Relaxed structures: InSe

The amount of Co in InSe was varied, by putting it in place of one Se atom in cells of 32 and 8 atoms. In each cell the atoms and the lattice relaxed.

InSe (P63/mmc), relaxed in r2SCAN+rVV10 (VASP):
{"group": "P6_3/mmc", "cell": {"a": 4.021, "c": 16.951}, "sites": [["In", "4f", "1/3", "2/3", 0.1677], ["Se", "4f", "1/3", "2/3", 0.5928]]}

InSe (P63/mmc), relaxed in rev-vdW-DF2 (VASP):
{"group": "P6_3/mmc", "cell": {"a": 4.052, "c": 16.92}, "sites": [["In", "4f", "1/3", "2/3", 0.1671], ["Se", "4f", "1/3", "2/3", 0.5908]]}

Co substituting for Se in InSe (P63/mmc), 6.25% Co, spin-polarized, relaxed in r2SCAN+rVV10 (VASP):
{"group": "P3m1", "cell": {"a": 8.018, "c": 16.37}, "sites": [["Co", "1a", 0, 0, 0.537], ["In", "1a", 0, 0, 0.1609], ["In", "1a", 0, 0, 0.3291], ["In", "1c", "2/3", "1/3", 0.6622], ["In", "1c", "2/3", "1/3", 0.8297], ["In", "3d", 0.0004, 0.5002, 0.3489], ["In", "3d", 0.0041, 0.5021, 0.1773], ["In", "3d", 0.1423, 0.2846, 0.6526], ["In", "3d", 0.161, 0.3219, 0.8246], ["Se", "1a", 0, 0, 0.9125], ["Se", "1c", "2/3", "1/3", 0.1023], ["Se", "1c", "2/3", "1/3", 0.4227], ["Se", "3d", 0.0045, 0.5022, 0.5911], ["Se", "3d", 0.0054, 0.5027, 0.9022], ["Se", "3d", 0.156, 0.312, 0.4233], ["Se", "3d", 0.1713, 0.3426, 0.0946]]}

Co substituting for Se in InSe (P63/mmc), 6.25% Co, spin-polarized, relaxed in rev-vdW-DF2 (VASP):
{"group": "P3m1", "cell": {"a": 8.078, "c": 16.278}, "sites": [["Co", "1a", 0, 0, 0.5347], ["In", "1a", 0, 0, 0.1577], ["In", "1a", 0, 0, 0.3275], ["In", "1c", "2/3", "1/3", 0.6616], ["In", "1c", "2/3", "1/3", 0.8306], ["In", "3d", 0.0029, 0.5014, 0.3523], ["In", "3d", 0.0046, 0.5023, 0.1778], ["In", "3d", 0.1401, 0.2802, 0.6493], ["In", "3d", 0.1602, 0.3204, 0.8237], ["Se", "1a", 0, 0, 0.9146], ["Se", "1c", "2/3", "1/3", 0.1011], ["Se", "1c", "2/3", "1/3", 0.4255], ["Se", "3d", 0.0043, 0.5021, 0.589], ["Se", "3d", 0.0067, 0.5033, 0.9031], ["Se", "3d", 0.1519, 0.3038, 0.4281], ["Se", "3d", 0.1723, 0.3446, 0.0922]]}

Co substituting for Se in InSe (P63/mmc), 25% Co, spin-polarized, relaxed in r2SCAN+rVV10 (VASP):
8
Lattice="3.9407 0 0 -1.9703 3.4127 0 0 0 14.9109" pbc="T T T"
Se 1.215 3.282 1.6
In 1.215 1.007 2.971
In -0.755 2.144 5.125
Se 1.215 1.007 7.381
Co -0.755 2.144 7.763
In 1.215 3.282 9.326
In 1.215 3.282 12.118
Se 1.215 1.007 13.428

Co substituting for Se in InSe (P63/mmc), 25% Co, spin-polarized, relaxed in rev-vdW-DF2 (VASP):
8
Lattice="3.9813 0 0 -1.9907 3.4479 0 0 0 14.8899" pbc="T T T"
Se 1.227 3.316 1.549
In 1.227 1.017 2.935
In -0.763 2.166 5.107
Se 1.227 1.017 7.377
Co -0.763 2.166 7.762
In 1.227 3.316 9.31
In 1.227 3.316 12.129
Se 1.227 1.017 13.457
